Relaxed structures: TiTaPt2Al4

One point defect at a time was put into TiTaPt2Al4: Al vacancy (site 2 of 4); Al vacancy (site 3 of 4); C interstitial. The perfect cell has 32 atoms. Its lattice was held, and the atoms relaxed.

A neutral Al vacancy (site 2 of 4) in TiTaPt2Al4 (Pmm2), 32-atom cell, relaxed in r2SCAN:
{"group": "Fmm2", "cell": {"a": 7.917, "b": 14.693, "c": 16.98}, "sites": [["Al", "4a", 0, 0, 0.2487], ["Al", "4a", 0, 0, 0.5059], ["Al", "4a", 0, 0, 0.7462], ["Al", "8b", 0.25, 0.25, 0.3697], ["Al", "8c", 0, 0.2476, 0.5018], ["Al", "8c", 0, 0.2491, 0.2483], ["Al", "8d", 0.2499, 0, 0.3699], ["Al", "16e", 0.2459, 0.1212, 0.0026], ["Pt", "8c", 0, 0.1255, 0.1251], ["Pt", "8c", 0, 0.1288, 0.6274], ["Pt", "16e", 0.2494, 0.1252, 0.7478], ["Ta", "8c", 0, 0.1234, 0.8751], ["Ta", "8c", 0, 0.1246, 0.3745], ["Ti", "8b", 0.25, 0.25, 0.1274], ["Ti", "8d", 0.2449, 0, 0.1276]]}

A neutral Al vacancy (site 2 of 4) in TiTaPt2Al4 (Pmm2), 32-atom cell, relaxed in PBEsol:
{"group": "Fmm2", "cell": {"a": 7.87, "b": 14.791, "c": 16.816}, "sites": [["Al", "4a", 0, 0, 0.2485], ["Al", "4a", 0, 0, 0.507], ["Al", "4a", 0, 0, 0.7465], ["Al", "8b", 0.25, 0.25, 0.3705], ["Al", "8c", 0, 0.2455, 0.5026], ["Al", "8c", 0, 0.2485, 0.2477], ["Al", "8d", 0.2478, 0, 0.87], ["Al", "16e", 0.2391, 0.1191, 0.0036], ["Pt", "8c", 0, 0.1238, 0.1239], ["Pt", "8c", 0, 0.1285, 0.6265], ["Pt", "16e", 0.2497, 0.1255, 0.747], ["Ta", "8c", 0, 0.1238, 0.374], ["Ta", "8c", 0, 0.1255, 0.8731], ["Ti", "8b", 0.25, 0.25, 0.128], ["Ti", "8d", 0.2463, 0, 0.1296]]}

A neutral Al vacancy (site 3 of 4) in TiTaPt2Al4 (Pmm2), 32-atom cell, relaxed in r2SCAN:
{"group": "Fmm2", "cell": {"a": 7.917, "b": 14.693, "c": 16.98}, "sites": [["Al", "4a", 0, 0, 0.3746], ["Al", "8c", 0, 0.1218, 0.7476], ["Al", "8c", 0, 0.1278, 0.243], ["Al", "8c", 0, 0.2477, 0.3799], ["Al", "16e", 0.2393, 0.1172, 0.8786], ["Al", "16e", 0.2492, 0.1274, 0.1228], ["Pt", "4a", 0, 0, 0.1193], ["Pt", "4a", 0, 0, 0.6255], ["Pt", "8b", 0.25, 0.25, 0.0003], ["Pt", "8c", 0, 0.2473, 0.6225], ["Pt", "8d", 0.2468, 0, 0.5007], ["Ta", "8b", 0.25, 0.25, 0.2515], ["Ta", "8d", 0.2388, 0, 0.2463], ["Ti", "8c", 0, 0.122, 0.0028], ["Ti", "8c", 0, 0.1229, 0.5036]]}

A neutral Al vacancy (site 3 of 4) in TiTaPt2Al4 (Pmm2), 32-atom cell, relaxed in PBEsol:
{"group": "Fmm2", "cell": {"a": 7.87, "b": 14.791, "c": 16.816}, "sites": [["Al", "4a", 0, 0, 0.3755], ["Al", "8c", 0, 0.122, 0.7475], ["Al", "8c", 0, 0.1277, 0.2433], ["Al", "8c", 0, 0.2471, 0.3807], ["Al", "16e", 0.2372, 0.1165, 0.879], ["Al", "16e", 0.2497, 0.1274, 0.1227], ["Pt", "4a", 0, 0, 0.1192], ["Pt", "4a", 0, 0, 0.6254], ["Pt", "8b", 0.25, 0.25, 0.4985], ["Pt", "8c", 0, 0.2481, 0.6211], ["Pt", "8d", 0.2466, 0, 0.501], ["Ta", "8b", 0.25, 0.25, 0.2508], ["Ta", "8d", 0.2392, 0, 0.2463], ["Ti", "8c", 0, 0.1215, 0.0038], ["Ti", "8c", 0, 0.1226, 0.5042]]}

A neutral C interstitial in TiTaPt2Al4 (Pmm2), 32-atom cell, relaxed in r2SCAN:
{"group": "Fmm2", "cell": {"a": 7.917, "b": 14.693, "c": 16.98}, "sites": [["Al", "4a", 0, 0, 0.1357], ["Al", "4a", 0, 0, 0.6484], ["Al", "8c", 0, 0.1283, 0.9975], ["Al", "8c", 0, 0.1286, 0.4919], ["Al", "8c", 0, 0.2461, 0.6325], ["Al", "16e", 0.2436, 0.129, 0.1381], ["Al", "16e", 0.2464, 0.1232, 0.8804], ["C", "4a", 0, 0, 0.5302], ["Pt", "4a", 0, 0, 0.373], ["Pt", "4a", 0, 0, 0.8774], ["Pt", "8b", 0.25, 0.25, 0.2599], ["Pt", "8c", 0, 0.2488, 0.3789], ["Pt", "8d", 0.2489, 0, 0.7547], ["Ta", "8b", 0.25, 0.25, 0.0089], ["Ta", "8d", 0.2436, 0, 0.009], ["Ti", "8c", 0, 0.1272, 0.2605], ["Ti", "8c", 0, 0.1283, 0.7617]]}

A neutral C interstitial in TiTaPt2Al4 (Pmm2), 32-atom cell, relaxed in PBEsol:
{"group": "Fmm2", "cell": {"a": 7.87, "b": 14.791, "c": 16.816}, "sites": [["Al", "4a", 0, 0, 0.1362], ["Al", "4a", 0, 0, 0.6484], ["Al", "8c", 0, 0.1284, 0.9977], ["Al", "8c", 0, 0.1291, 0.4937], ["Al", "8c", 0, 0.2471, 0.6338], ["Al", "16e", 0.2449, 0.1283, 0.1381], ["Al", "16e", 0.2467, 0.1235, 0.8799], ["C", "4a", 0, 0, 0.5282], ["Pt", "4a", 0, 0, 0.3739], ["Pt", "4a", 0, 0, 0.8763], ["Pt", "8b", 0.25, 0.25, 0.2592], ["Pt", "8c", 0, 0.2487, 0.3785], ["Pt", "8d", 0.2499, 0, 0.7546], ["Ta", "8b", 0.25, 0.25, 0.0084], ["Ta", "8d", 0.2418, 0, 0.0081], ["Ti", "8c", 0, 0.1268, 0.2611], ["Ti", "8c", 0, 0.1282, 0.7622]]}
